Relaxed structures: Hg2ZnTe3

In Hg2ZnTe3, a fraction x of the Te atoms was replaced by S. Every composition used one cell of 6 atoms with 3 of these sites, and the atoms and the lattice relaxed.

Hg2ZnTe3 (Imm2), relaxed in PBEsol+D3 (SIESTA):
{"group": "Imm2", "cell": {"a": 4.426, "b": 13.28, "c": 6.265}, "sites": [["Hg", "4d", 0, 0.1641, 0.9986], ["Te", "2a", 0, 0, 0.7267], ["Te", "4d", 0, 0.3402, 0.7625], ["Zn", "2b", 0, 0.5, 0.0012]]}

Hg2ZnTe2S (Cm), relaxed in PBEsol+D3 (SIESTA):
{"group": "Cm", "cell": {"a": 14.014, "b": 4.31, "c": 6.006, "beta": 114.27}, "sites": [["Hg", "2a", 0.179, 0, 0.192], ["Hg", "2a", 0.3407, 0.5, 0.807], ["S", "2a", 0.3394, 0, 0.5838], ["Te", "2a", 0.16, 0.5, 0.8921], ["Te", "2a", 0.4971, 0.5, 0.2725], ["Zn", "2a", 0.4838, 0, 0.5027]]}

Hg2ZnS3 (Imm2), relaxed in r2SCAN (our DFT code):
{"group": "Imm2", "cell": {"a": 4.029, "b": 12.168, "c": 5.785}, "sites": [["Hg", "4d", 0, 0.1627, 0.9967], ["S", "2a", 0, 0, 0.7165], ["S", "4d", 0, 0.3432, 0.7699], ["Zn", "2b", 0, 0.5, 0.0003]]}
